Relaxed structures: InGaAsSb

Biaxial strain was applied to InGaAsSb in the (001) plane. Positive strain is tensile. Indices refer to the conventional cell of the ordered crystal (P4mm). The atoms and the rest of the lattice relaxed, so that the only stress is the imposed one.

InGaAsSb (P4mm), relaxed in optPBE-vdW (VASP):
{"group": "P4mm", "cell": {"a": 3.927, "c": 7.142}, "sites": [["As", "1b", 0.5, 0.5, 0.4093], ["Ga", "1a", 0, 0, 0.3508], ["In", "1a", 0, 0, 0.9598], ["Sb", "1b", 0.5, 0.5, 0.7801]]}

InGaAsSb (P4mm), relaxed in HSE06 (our DFT code):
{"group": "P4mm", "cell": {"a": 3.841, "c": 7.045}, "sites": [["As", "1b", 0.5, 0.5, 0.4164], ["Ga", "1a", 0, 0, 0.3433], ["In", "1a", 0, 0, 0.9565], ["Sb", "1b", 0.5, 0.5, 0.7837]]}

InGaAsSb (P4mm), relaxed in HISS+SOC (our DFT code):
{"group": "P4mm", "cell": {"a": 3.832, "c": 6.979}, "sites": [["As", "1b", 0.5, 0.5, 0.4189], ["Ga", "1a", 0, 0, 0.3401], ["In", "1a", 0, 0, 0.9537], ["Sb", "1b", 0.5, 0.5, 0.7873]]}

InGaAsSb (P4mm), -0.75% biaxial strain in the (001) plane, relaxed in r2SCAN (our DFT code):
{"group": "P4mm", "cell": {"a": 3.833, "c": 7.003}, "sites": [["As", "1b", 0.5, 0.5, 0.4129], ["Ga", "1a", 0, 0, 0.3457], ["In", "1a", 0, 0, 0.9577], ["Sb", "1b", 0.5, 0.5, 0.7837]]}

InGaAsSb (P4mm), -0.75% biaxial strain in the (001) plane, relaxed in PBEsol (our DFT code):
{"group": "P4mm", "cell": {"a": 3.776, "c": 7.002}, "sites": [["As", "1b", 0.5, 0.5, 0.4039], ["Ga", "1a", 0, 0, 0.3544], ["In", "1a", 0, 0, 0.966], ["Sb", "1b", 0.5, 0.5, 0.7757]]}

InGaAsSb (P4mm), -0.75% biaxial strain in the (001) plane, relaxed in optPBE-vdW (VASP):
{"group": "P4mm", "cell": {"a": 3.897, "c": 7.188}, "sites": [["As", "1b", 0.5, 0.5, 0.4086], ["Ga", "1a", 0, 0, 0.3517], ["In", "1a", 0, 0, 0.9626], ["Sb", "1b", 0.5, 0.5, 0.7771]]}

InGaAsSb (P4mm), -0.75% biaxial strain in the (001) plane, relaxed in r2SCAN+SOC (our DFT code):
{"group": "P4mm", "cell": {"a": 3.833, "c": 6.998}, "sites": [["As", "1b", 0.5, 0.5, 0.4128], ["Ga", "1a", 0, 0, 0.3457], ["In", "1a", 0, 0, 0.9576], ["Sb", "1b", 0.5, 0.5, 0.7839]]}

InGaAsSb (P4mm), -0.75% biaxial strain in the (001) plane, relaxed in HSE06 (our DFT code):
{"group": "P4mm", "cell": {"a": 3.812, "c": 7.086}, "sites": [["As", "1b", 0.5, 0.5, 0.416], ["Ga", "1a", 0, 0, 0.3437], ["In", "1a", 0, 0, 0.959], ["Sb", "1b", 0.5, 0.5, 0.7813]]}

InGaAsSb (P4mm), -0.75% biaxial strain in the (001) plane, relaxed in HISS+SOC (our DFT code):
{"group": "P4mm", "cell": {"a": 3.803, "c": 7.014}, "sites": [["As", "1b", 0.5, 0.5, 0.4184], ["Ga", "1a", 0, 0, 0.3408], ["In", "1a", 0, 0, 0.956], ["Sb", "1b", 0.5, 0.5, 0.7847]]}

InGaAsSb (P4mm), -0.75% biaxial strain in the (001) plane, relaxed in LDA (CP2K):
{"group": "P4mm", "cell": {"a": 3.76, "c": 6.928}, "sites": [["As", "1b", 0.5, 0.5, 0.4055], ["Ga", "1a", 0, 0, 0.3509], ["In", "1a", 0, 0, 0.9638], ["Sb", "1b", 0.5, 0.5, 0.7799]]}

InGaAsSb (P4mm), +0.75% biaxial strain in the (001) plane, relaxed in r2SCAN (our DFT code):
{"group": "P4mm", "cell": {"a": 3.89, "c": 6.938}, "sites": [["As", "1b", 0.5, 0.5, 0.4139], ["Ga", "1a", 0, 0, 0.3447], ["In", "1a", 0, 0, 0.9532], ["Sb", "1b", 0.5, 0.5, 0.7882]]}

InGaAsSb (P4mm), +0.75% biaxial strain in the (001) plane, relaxed in PBEsol (our DFT code):
{"group": "P4mm", "cell": {"a": 3.833, "c": 6.914}, "sites": [["As", "1b", 0.5, 0.5, 0.4052], ["Ga", "1a", 0, 0, 0.3528], ["In", "1a", 0, 0, 0.9604], ["Sb", "1b", 0.5, 0.5, 0.7816]]}

InGaAsSb (P4mm), +0.75% biaxial strain in the (001) plane, relaxed in optPBE-vdW (VASP):
{"group": "P4mm", "cell": {"a": 3.956, "c": 7.103}, "sites": [["As", "1b", 0.5, 0.5, 0.4102], ["Ga", "1a", 0, 0, 0.3499], ["In", "1a", 0, 0, 0.9571], ["Sb", "1b", 0.5, 0.5, 0.7829]]}

InGaAsSb (P4mm), +0.75% biaxial strain in the (001) plane, relaxed in r2SCAN+SOC (our DFT code):
{"group": "P4mm", "cell": {"a": 3.891, "c": 6.933}, "sites": [["As", "1b", 0.5, 0.5, 0.4137], ["Ga", "1a", 0, 0, 0.3449], ["In", "1a", 0, 0, 0.9531], ["Sb", "1b", 0.5, 0.5, 0.7883]]}

InGaAsSb (P4mm), +0.75% biaxial strain in the (001) plane, relaxed in HSE06 (our DFT code):
{"group": "P4mm", "cell": {"a": 3.87, "c": 7.006}, "sites": [["As", "1b", 0.5, 0.5, 0.4162], ["Ga", "1a", 0, 0, 0.3435], ["In", "1a", 0, 0, 0.9545], ["Sb", "1b", 0.5, 0.5, 0.7858]]}

InGaAsSb (P4mm), +0.75% biaxial strain in the (001) plane, relaxed in HISS+SOC (our DFT code):
{"group": "P4mm", "cell": {"a": 3.861, "c": 6.944}, "sites": [["As", "1b", 0.5, 0.5, 0.4192], ["Ga", "1a", 0, 0, 0.3398], ["In", "1a", 0, 0, 0.9514], ["Sb", "1b", 0.5, 0.5, 0.7896]]}

InGaAsSb (P4mm), +0.75% biaxial strain in the (001) plane, relaxed in LDA (CP2K):
{"group": "P4mm", "cell": {"a": 3.817, "c": 6.842}, "sites": [["As", "1b", 0.5, 0.5, 0.4064], ["Ga", "1a", 0, 0, 0.35], ["In", "1a", 0, 0, 0.9585], ["Sb", "1b", 0.5, 0.5, 0.7852]]}

InGaAsSb (P4mm), +1.5% biaxial strain in the (001) plane, relaxed in r2SCAN (our DFT code):
{"group": "P4mm", "cell": {"a": 3.919, "c": 6.907}, "sites": [["As", "1b", 0.5, 0.5, 0.4144], ["Ga", "1a", 0, 0, 0.3443], ["In", "1a", 0, 0, 0.9509], ["Sb", "1b", 0.5, 0.5, 0.7904]]}

InGaAsSb (P4mm), +1.5% biaxial strain in the (001) plane, relaxed in PBEsol (our DFT code):
{"group": "P4mm", "cell": {"a": 3.862, "c": 6.871}, "sites": [["As", "1b", 0.5, 0.5, 0.4058], ["Ga", "1a", 0, 0, 0.3521], ["In", "1a", 0, 0, 0.9577], ["Sb", "1b", 0.5, 0.5, 0.7844]]}

InGaAsSb (P4mm), +1.5% biaxial strain in the (001) plane, relaxed in optPBE-vdW (VASP):
{"group": "P4mm", "cell": {"a": 3.985, "c": 7.065}, "sites": [["As", "1b", 0.5, 0.5, 0.411], ["Ga", "1a", 0, 0, 0.3491], ["In", "1a", 0, 0, 0.9545], ["Sb", "1b", 0.5, 0.5, 0.7854]]}

InGaAsSb (P4mm), +1.5% biaxial strain in the (001) plane, relaxed in r2SCAN+SOC (our DFT code):
{"group": "P4mm", "cell": {"a": 3.92, "c": 6.901}, "sites": [["As", "1b", 0.5, 0.5, 0.4141], ["Ga", "1a", 0, 0, 0.3445], ["In", "1a", 0, 0, 0.951], ["Sb", "1b", 0.5, 0.5, 0.7905]]}

InGaAsSb (P4mm), +1.5% biaxial strain in the (001) plane, relaxed in HSE06 (our DFT code):
{"group": "P4mm", "cell": {"a": 3.899, "c": 6.965}, "sites": [["As", "1b", 0.5, 0.5, 0.4161], ["Ga", "1a", 0, 0, 0.3437], ["In", "1a", 0, 0, 0.9524], ["Sb", "1b", 0.5, 0.5, 0.7878]]}

InGaAsSb (P4mm), +1.5% biaxial strain in the (001) plane, relaxed in HISS+SOC (our DFT code):
{"group": "P4mm", "cell": {"a": 3.89, "c": 6.913}, "sites": [["As", "1b", 0.5, 0.5, 0.4195], ["Ga", "1a", 0, 0, 0.3395], ["In", "1a", 0, 0, 0.9493], ["Sb", "1b", 0.5, 0.5, 0.7917]]}

InGaAsSb (P4mm), +1.5% biaxial strain in the (001) plane, relaxed in LDA (CP2K):
{"group": "P4mm", "cell": {"a": 3.846, "c": 6.801}, "sites": [["As", "1b", 0.5, 0.5, 0.4068], ["Ga", "1a", 0, 0, 0.3496], ["In", "1a", 0, 0, 0.9559], ["Sb", "1b", 0.5, 0.5, 0.7877]]}

InGaAsSb (P4mm), +1.5% biaxial strain in the (001) plane, other dimensions held, relaxed in r2SCAN (our DFT code):
{"group": "P4mm", "cell": {"a": 3.919, "c": 6.969}, "sites": [["As", "1b", 0.5, 0.5, 0.4155], ["Ga", "1a", 0, 0, 0.3438], ["In", "1a", 0, 0, 0.9517], ["Sb", "1b", 0.5, 0.5, 0.7889]]}

InGaAsSb (P4mm), +1.5% biaxial strain in the (001) plane, other dimensions held, relaxed in PBEsol (our DFT code):
{"group": "P4mm", "cell": {"a": 3.862, "c": 6.958}, "sites": [["As", "1b", 0.5, 0.5, 0.4074], ["Ga", "1a", 0, 0, 0.3515], ["In", "1a", 0, 0, 0.9589], ["Sb", "1b", 0.5, 0.5, 0.7822]]}

InGaAsSb (P4mm), +1.5% biaxial strain in the (001) plane, other dimensions held, relaxed in optPBE-vdW (VASP):
{"group": "P4mm", "cell": {"a": 3.985, "c": 7.145}, "sites": [["As", "1b", 0.5, 0.5, 0.4125], ["Ga", "1a", 0, 0, 0.3486], ["In", "1a", 0, 0, 0.9554], ["Sb", "1b", 0.5, 0.5, 0.7835]]}

InGaAsSb (P4mm), +1.5% biaxial strain in the (001) plane, other dimensions held, relaxed in r2SCAN+SOC (our DFT code):
{"group": "P4mm", "cell": {"a": 3.92, "c": 6.965}, "sites": [["As", "1b", 0.5, 0.5, 0.4153], ["Ga", "1a", 0, 0, 0.3439], ["In", "1a", 0, 0, 0.9517], ["Sb", "1b", 0.5, 0.5, 0.789]]}

InGaAsSb (P4mm), +1.5% biaxial strain in the (001) plane, other dimensions held, relaxed in HSE06 (our DFT code):
{"group": "P4mm", "cell": {"a": 3.899, "c": 7.047}, "sites": [["As", "1b", 0.5, 0.5, 0.4179], ["Ga", "1a", 0, 0, 0.3428], ["In", "1a", 0, 0, 0.9532], ["Sb", "1b", 0.5, 0.5, 0.786]]}

InGaAsSb (P4mm), +1.5% biaxial strain in the (001) plane, other dimensions held, relaxed in HISS+SOC (our DFT code):
{"group": "P4mm", "cell": {"a": 3.89, "c": 6.978}, "sites": [["As", "1b", 0.5, 0.5, 0.4206], ["Ga", "1a", 0, 0, 0.3391], ["In", "1a", 0, 0, 0.9502], ["Sb", "1b", 0.5, 0.5, 0.7901]]}

InGaAsSb (P4mm), +1.5% biaxial strain in the (001) plane, other dimensions held, relaxed in LDA (CP2K):
{"group": "P4mm", "cell": {"a": 3.846, "c": 6.885}, "sites": [["As", "1b", 0.5, 0.5, 0.4085], ["Ga", "1a", 0, 0, 0.3486], ["In", "1a", 0, 0, 0.957], ["Sb", "1b", 0.5, 0.5, 0.7859]]}
